Crystal record: Gd2Ni7P4 (Pmn21)

The starting structure is that of Nd2Ni7P4 (Pmn21), with Nd replaced by Gd.

Method
VASP relaxed the atoms and the lattice in PBE+U, with PBE PAW potentials (P, Ni_pv, Gd), a 520 eV cutoff, Gaussian smearing of 0.1 eV, U = 6 eV on Gd f and 7×3×3 k-points along the computed cell's own vectors. The spins are collinear and spin–orbit coupling is left out, so no moment has an orbital part. An atom's moment is the part within a sphere round it, so the atoms' moments needn't add up to the cell's. In a test, a search of spin orders like the one below ended with antiparallel spins for three in four known antiferromagnets, and with parallel ones for seven in eight ferromagnets.

Computing times, on virtual CPUs of a shared Intel Xeon server
Method | k-points | Work | Runs | Total CPU time
PBE+U (VASP) | 7×3×3 | 1 cell of 26 atoms, relaxed | 4 | 34 h
A total includes any relaxation, mostly from another method's geometry, and further runs for band edges, spin states, other properties or references, whose cells and meshes can differ.

The PBE+U formation energy is against the pure elements, each relaxed by the same method, and has no fitted corrections. In a test on known compounds, such values lay typically 0.05 eV per atom from measured enthalpies, and over 0.18 in one case of ten. It doesn't show whether the crystal is stable against other compounds.

Structure
The crystal is orthorhombic, Pmn21 (No. 31), with a = 3.719 Å, b = 9.173 Å, c = 10.320 Å. These and the sites are of the conventional cell, and the computed one has 26 atoms.

Element | Site | Position | Spin moment in PBE+U (μB)
P | 2a | 0, 0.8182, 0.2873 | −0.01
P | 2a | 0, 0.1886, 0.4658 | −0.02
P | 2a | 0, 0.1552, 0.0927 | −0.01
P | 2a | 0, 0.5219, 0.7178 | −0.01
Ni | 2a | 0, 0.6941, 0.5745 | 0.00
Ni | 2a | 0, 0.2536, 0.9037 | 0.02
Ni | 2a | 0, 0.5825, 0.3076 | −0.01
Ni | 2a | 0, 0.9411, 0.4781 | 0.02
Ni | 2a | 0, 0.3149, 0.2654 | −0.02
Ni | 2a | 0, 0.2751, 0.6690 | 0.00
Ni | 2a | 0, 0.9031, 0.0836 | 0.01
Gd | 2a | 0, 0.5634, 0.0001 | 6.89
Gd | 2a | 0, 0.9412, 0.7821 | 6.89

Results
Property | Method and value
Net spin moment of the 26-atom cell | PBE+U gives 28.67 μB
Formation energy | PBE+U gives −0.869 eV/atom
Volume | PBE+U gives 13.54 Å³ per atom

In PBE+U the state given has parallel spins, and no gap or one of under 0.1 eV. Its spins started with sizes of 1.5 μB on Ni and 7 μB on Gd. The crystal was first relaxed from a start with the spin of Gd opposed to those of the 3d metals, and two other patterns of signs were then tried at that geometry. The first state is the one given. The nearest other had antiparallel spins that cancel, and lay within 1 meV per atom of Gd of it, above or below. So small a difference leaves the true order open. The relaxation kept the symmetry of the atoms and their starting spins. Any distortions of under 0.02 Å were then averaged out.